Crystal record: HfTiSbP (P63mc)

The starting structure is that of Hf2SbP (P6_3/mmc), with half of the Hf replaced by Ti in one ordered arrangement.

Structure relaxed by PBE in a DFT program. Relaxed separately: the machine-learned potential PET-OMat-S.

Computing times, on virtual CPUs of a shared Intel Xeon (Granite Rapids) server
Method | k-points | One run
PBE | 12×12×3 | 2.2 min on 1 CPU
PET-OMat-S | n/a | under 1 s on 1 CPU
One run is the wall time to compute the 8-atom cell from scratch, at fixed geometry with those k-points, plus any analysis of its bands, orbitals and charges, which differs between methods.

The density of states is a broadened average over interpolated bands, and can be 20% or more from the value at the Fermi level itself. The formation energy's elemental references include orthorhombic P.

{"space_group": "P63mc (No. 186)", "abc_angstrom": [3.729, 3.729, 12.909], "angles": [90, 90, 120], "sites": [["P", "2a", 0, 0, 0.4929], ["Ti", "2b", 0.3333, 0.6667, 0.3991], ["Sb", "2b", 0.6667, 0.3333, 0.2567], ["Hf", "2b", 0.3333, 0.6667, 0.1012]]}

Property | PBE | PET-OMat-S
Formation energy (eV/atom) | −0.956 | −0.938
Volume per atom (Å³) | 19.44 | 19.45
Bulk modulus (GPa) | 117 | 115
Density of states at E_F (states/eV per atom) | 0.28 | n/a
Shear modulus (GPa) | 70 | 68
Highest phonon at Γ (cm⁻¹) | 382 | 380

It has no band gap in PBE, and the states at the Fermi level are mainly Ti d and Hf d.

At 0 K, PBE finds no imaginary vibration at the zone centre.